Relaxed structures: YSc2AlO6

One point defect at a time was put into YSc2AlO6: Al vacancy; Sc vacancy (site 2 of 2); Cu interstitial. The perfect cell has 40 atoms. Its lattice was held, and the atoms relaxed.

YSc2AlO6 (R3), relaxed in HSE06:
{"group": "R3", "cell": {"a": 5.295, "c": 14.143}, "sites": [["Al", "3a", 0, 0, 0.8475], ["O", "9b", 0.0221, 0.29, 0.7543], ["O", "9b", 0.0243, 0.6897, 0.9125], ["Sc", "3a", 0, 0, 0.1485], ["Sc", "3a", 0, 0, 0.6396], ["Y", "3a", 0, 0, 0.3642]]}

YSc2AlO6 (R3), relaxed in r2SCAN+D3(BJ)-ATM:
{"group": "R3", "cell": {"a": 5.295, "c": 14.116}, "sites": [["Al", "3a", 0, 0, 0.8477], ["O", "9b", 0.0232, 0.2901, 0.7543], ["O", "9b", 0.024, 0.6906, 0.9125], ["Sc", "3a", 0, 0, 0.1483], ["Sc", "3a", 0, 0, 0.639], ["Y", "3a", 0, 0, 0.3646]]}

A neutral Al vacancy in YSc2AlO6 (R3), 40-atom cell, spin-polarized, relaxed in HSE06:
{"group": "R3", "cell": {"a": 10.591, "c": 14.143}, "sites": [["Al", "9b", 0.0055, 0.5101, 0.8475], ["O", "9b", 0.0064, 0.68, 0.5782], ["O", "9b", 0.015, 0.165, 0.2463], ["O", "9b", 0.0244, 0.8364, 0.0892], ["O", "9b", 0.0372, 0.3414, 0.0915], ["O", "9b", 0.1499, 0.4622, 0.5887], ["O", "9b", 0.155, 0.6842, 0.0903], ["O", "9b", 0.164, 0.4836, 0.2456], ["O", "9b", 0.1644, 0.1095, 0.7293], ["Sc", "3a", 0, 0, 0.1474], ["Sc", "3a", 0, 0, 0.6249], ["Sc", "9b", 0.0059, 0.4946, 0.1557], ["Sc", "9b", 0.1655, 0.3334, 0.9755], ["Y", "3a", 0, 0, 0.3618], ["Y", "9b", 0.0076, 0.4996, 0.3682]]}

A neutral Al vacancy in YSc2AlO6 (R3), 40-atom cell, spin-polarized, relaxed in PBEsol:
{"group": "R3", "cell": {"a": 10.582, "c": 14.085}, "sites": [["Al", "9b", 0.0063, 0.5102, 0.8482], ["O", "9b", 0.004, 0.6599, 0.2442], ["O", "9b", 0.0156, 0.1648, 0.2482], ["O", "9b", 0.0234, 0.8363, 0.0892], ["O", "9b", 0.0349, 0.3393, 0.0921], ["O", "9b", 0.1507, 0.4611, 0.5904], ["O", "9b", 0.154, 0.6855, 0.0901], ["O", "9b", 0.1648, 0.4861, 0.2409], ["O", "9b", 0.1683, 0.113, 0.7277], ["Sc", "3a", 0, 0, 0.1476], ["Sc", "3a", 0, 0, 0.6316], ["Sc", "9b", 0, 0.4975, 0.6427], ["Sc", "9b", 0.1618, 0.3353, 0.4864], ["Y", "3a", 0, 0, 0.365], ["Y", "9b", 0.0135, 0.5058, 0.3693]]}

A neutral Al vacancy in YSc2AlO6 (R3), 40-atom cell, spin-polarized, relaxed in r2SCAN:
{"group": "R3", "cell": {"a": 10.609, "c": 14.155}, "sites": [["Al", "9b", 0.0069, 0.5118, 0.8476], ["O", "9b", 0.005, 0.66, 0.2442], ["O", "9b", 0.0158, 0.1655, 0.247], ["O", "9b", 0.0231, 0.8354, 0.0895], ["O", "9b", 0.0367, 0.3401, 0.0926], ["O", "9b", 0.1506, 0.4615, 0.59], ["O", "9b", 0.1543, 0.6842, 0.0908], ["O", "9b", 0.1653, 0.4827, 0.2439], ["O", "9b", 0.1671, 0.1073, 0.7268], ["Sc", "3a", 0, 0, 0.147], ["Sc", "3a", 0, 0, 0.6276], ["Sc", "9b", 0.0003, 0.4981, 0.6424], ["Sc", "9b", 0.0011, 0.4931, 0.1543], ["Y", "3a", 0, 0, 0.3628], ["Y", "9b", 0.0121, 0.5035, 0.3693]]}

A neutral Al vacancy in YSc2AlO6 (R3), 40-atom cell, spin-polarized, relaxed in r2SCAN+D3(BJ)-ATM:
{"group": "R3", "cell": {"a": 10.59, "c": 14.116}, "sites": [["Al", "9b", 0.0069, 0.5117, 0.8476], ["O", "9b", 0.0054, 0.6602, 0.2444], ["O", "9b", 0.0156, 0.1655, 0.2469], ["O", "9b", 0.023, 0.8352, 0.0895], ["O", "9b", 0.0367, 0.3402, 0.0925], ["O", "9b", 0.1515, 0.4623, 0.59], ["O", "9b", 0.1543, 0.6842, 0.0909], ["O", "9b", 0.1647, 0.4824, 0.244], ["O", "9b", 0.1667, 0.1066, 0.7268], ["Sc", "3a", 0, 0, 0.1467], ["Sc", "3a", 0, 0, 0.6269], ["Sc", "9b", 0.0006, 0.4984, 0.6423], ["Sc", "9b", 0.001, 0.4932, 0.1543], ["Y", "3a", 0, 0, 0.3627], ["Y", "9b", 0.0127, 0.5038, 0.3695]]}

A neutral Sc vacancy (site 2 of 2) in YSc2AlO6 (R3), 40-atom cell, spin-polarized, relaxed in HSE06:
{"group": "R3", "cell": {"a": 10.591, "c": 14.143}, "sites": [["Al", "3a", 0, 0, 0.848], ["Al", "9b", 0.0102, 0.5056, 0.8486], ["O", "9b", 0.0021, 0.3676, 0.7512], ["O", "9b", 0.0027, 0.6891, 0.5803], ["O", "9b", 0.0057, 0.1593, 0.2398], ["O", "9b", 0.0116, 0.8225, 0.0833], ["O", "9b", 0.1399, 0.4627, 0.2475], ["O", "9b", 0.1569, 0.0048, 0.9082], ["O", "9b", 0.1618, 0.0905, 0.7672], ["O", "9b", 0.1642, 0.6914, 0.0848], ["Sc", "3a", 0, 0, 0.1337], ["Sc", "9b", 0.003, 0.5106, 0.6446], ["Sc", "9b", 0.0334, 0.5083, 0.1526], ["Y", "3a", 0, 0, 0.3481], ["Y", "9b", 0.0602, 0.5261, 0.369]]}

A neutral Sc vacancy (site 2 of 2) in YSc2AlO6 (R3), 40-atom cell, spin-polarized, relaxed in PBEsol:
{"group": "R3", "cell": {"a": 10.582, "c": 14.085}, "sites": [["Al", "3a", 0, 0, 0.8458], ["Al", "9b", 0.0095, 0.5114, 0.8475], ["O", "9b", 0.0008, 0.3678, 0.7521], ["O", "9b", 0.0072, 0.6897, 0.5816], ["O", "9b", 0.0081, 0.1593, 0.2419], ["O", "9b", 0.011, 0.8213, 0.0873], ["O", "9b", 0.1382, 0.4588, 0.2464], ["O", "9b", 0.1575, 0, 0.9095], ["O", "9b", 0.1581, 0.6868, 0.0876], ["O", "9b", 0.1596, 0.0961, 0.7561], ["Sc", "3a", 0, 0, 0.1355], ["Sc", "9b", 0.0078, 0.5095, 0.6429], ["Sc", "9b", 0.0177, 0.4993, 0.1533], ["Y", "3a", 0, 0, 0.3552], ["Y", "9b", 0.0571, 0.5259, 0.3687]]}

A neutral Sc vacancy (site 2 of 2) in YSc2AlO6 (R3), 40-atom cell, spin-polarized, relaxed in r2SCAN:
{"group": "R3", "cell": {"a": 10.609, "c": 14.155}, "sites": [["Al", "3a", 0, 0, 0.8484], ["Al", "9b", 0.0099, 0.5064, 0.8483], ["O", "9b", 0.0016, 0.3676, 0.7516], ["O", "9b", 0.0028, 0.6882, 0.5801], ["O", "9b", 0.0064, 0.1599, 0.24], ["O", "9b", 0.0118, 0.8226, 0.0839], ["O", "9b", 0.1408, 0.4627, 0.2473], ["O", "9b", 0.1567, 0.0043, 0.9095], ["O", "9b", 0.1611, 0.0912, 0.7648], ["O", "9b", 0.1628, 0.6907, 0.0855], ["Sc", "3a", 0, 0, 0.1335], ["Sc", "9b", 0.0036, 0.5097, 0.6437], ["Sc", "9b", 0.0309, 0.507, 0.153], ["Y", "3a", 0, 0, 0.3492], ["Y", "9b", 0.0594, 0.5261, 0.369]]}

A neutral Sc vacancy (site 2 of 2) in YSc2AlO6 (R3), 40-atom cell, spin-polarized, relaxed in r2SCAN+D3(BJ)-ATM:
{"group": "R3", "cell": {"a": 10.59, "c": 14.116}, "sites": [["Al", "3a", 0, 0, 0.8486], ["Al", "9b", 0.0098, 0.5064, 0.8483], ["O", "9b", 0.0018, 0.3676, 0.7516], ["O", "9b", 0.0028, 0.688, 0.5801], ["O", "9b", 0.0064, 0.1599, 0.2401], ["O", "9b", 0.0116, 0.8226, 0.0836], ["O", "9b", 0.1416, 0.4634, 0.2474], ["O", "9b", 0.1573, 0.0052, 0.9098], ["O", "9b", 0.161, 0.0911, 0.7648], ["O", "9b", 0.1626, 0.6908, 0.0854], ["Sc", "3a", 0, 0, 0.1333], ["Sc", "9b", 0.0036, 0.5093, 0.6434], ["Sc", "9b", 0.0309, 0.5068, 0.1531], ["Y", "3a", 0, 0, 0.3494], ["Y", "9b", 0.0593, 0.5265, 0.369]]}

A neutral Cu interstitial in YSc2AlO6 (R3), 40-atom cell, spin-polarized, relaxed in HSE06:
{"group": "R3", "cell": {"a": 10.591, "c": 14.143}, "sites": [["Al", "3a", 0, 0, 0.8264], ["Al", "9b", 0.0026, 0.502, 0.8488], ["Cu", "3a", 0, 0, 0.9963], ["O", "9b", 0.0005, 0.1888, 0.5787], ["O", "9b", 0.0037, 0.6794, 0.579], ["O", "9b", 0.0164, 0.1699, 0.2532], ["O", "9b", 0.027, 0.8463, 0.0914], ["O", "9b", 0.0322, 0.3391, 0.0881], ["O", "9b", 0.1481, 0.6893, 0.0876], ["O", "9b", 0.1494, 0.1296, 0.7475], ["O", "9b", 0.1649, 0.0064, 0.9069], ["Sc", "3a", 0, 0, 0.17], ["Sc", "3a", 0, 0, 0.6197], ["Sc", "9b", 0.1641, 0.3334, 0.4816], ["Sc", "9b", 0.1675, 0.3367, 0.9744], ["Y", "3a", 0, 0, 0.3814], ["Y", "9b", 0.0056, 0.5047, 0.3646]]}

A neutral Cu interstitial in YSc2AlO6 (R3), 40-atom cell, spin-polarized, relaxed in PBEsol:
{"group": "R3", "cell": {"a": 10.582, "c": 14.085}, "sites": [["Al", "3a", 0, 0, 0.8282], ["Al", "9b", 0.0016, 0.5016, 0.8489], ["Cu", "3a", 0, 0, 0.998], ["O", "9b", 0.0014, 0.185, 0.5781], ["O", "9b", 0.0042, 0.6796, 0.5793], ["O", "9b", 0.0166, 0.1718, 0.2536], ["O", "9b", 0.0281, 0.8457, 0.0915], ["O", "9b", 0.0317, 0.3397, 0.0882], ["O", "9b", 0.1488, 0.1292, 0.7466], ["O", "9b", 0.1495, 0.689, 0.0876], ["O", "9b", 0.1654, 0.0084, 0.9078], ["Sc", "3a", 0, 0, 0.1706], ["Sc", "3a", 0, 0, 0.6243], ["Sc", "9b", 0.0005, 0.4983, 0.1472], ["Sc", "9b", 0.1672, 0.336, 0.974], ["Y", "3a", 0, 0, 0.3757], ["Y", "9b", 0.0038, 0.5039, 0.3645]]}

A neutral Cu interstitial in YSc2AlO6 (R3), 40-atom cell, spin-polarized, relaxed in r2SCAN:
{"group": "R3", "cell": {"a": 10.609, "c": 14.155}, "sites": [["Al", "3a", 0, 0, 0.8271], ["Al", "9b", 0.0024, 0.502, 0.8487], ["Cu", "3a", 0, 0, 0.9982], ["O", "9b", 0.0003, 0.1874, 0.5783], ["O", "9b", 0.0032, 0.6791, 0.5789], ["O", "9b", 0.0169, 0.1714, 0.2531], ["O", "9b", 0.0275, 0.8463, 0.0916], ["O", "9b", 0.0321, 0.3393, 0.0883], ["O", "9b", 0.1482, 0.6893, 0.0877], ["O", "9b", 0.1491, 0.1288, 0.7472], ["O", "9b", 0.1637, 0.0068, 0.9072], ["Sc", "3a", 0, 0, 0.1704], ["Sc", "3a", 0, 0, 0.6209], ["Sc", "9b", 0.0001, 0.4976, 0.1479], ["Sc", "9b", 0.1672, 0.3364, 0.974], ["Y", "3a", 0, 0, 0.3794], ["Y", "9b", 0.0053, 0.5048, 0.3648]]}

A neutral Cu interstitial in YSc2AlO6 (R3), 40-atom cell, spin-polarized, relaxed in r2SCAN+D3(BJ)-ATM:
{"group": "R3", "cell": {"a": 10.59, "c": 14.116}, "sites": [["Al", "3a", 0, 0, 0.8271], ["Al", "9b", 0.0025, 0.5021, 0.8488], ["Cu", "3a", 0, 0, 0.9984], ["O", "9b", 0.0002, 0.1876, 0.5784], ["O", "9b", 0.0034, 0.6793, 0.579], ["O", "9b", 0.0172, 0.1715, 0.2534], ["O", "9b", 0.0274, 0.8464, 0.0916], ["O", "9b", 0.0323, 0.3391, 0.0883], ["O", "9b", 0.1479, 0.6892, 0.0876], ["O", "9b", 0.1492, 0.1284, 0.7468], ["O", "9b", 0.1634, 0.0066, 0.907], ["Sc", "3a", 0, 0, 0.1706], ["Sc", "3a", 0, 0, 0.6207], ["Sc", "9b", 0.0001, 0.4974, 0.1477], ["Sc", "9b", 0.1672, 0.3363, 0.9739], ["Y", "3a", 0, 0, 0.3797], ["Y", "9b", 0.0055, 0.5049, 0.3648]]}
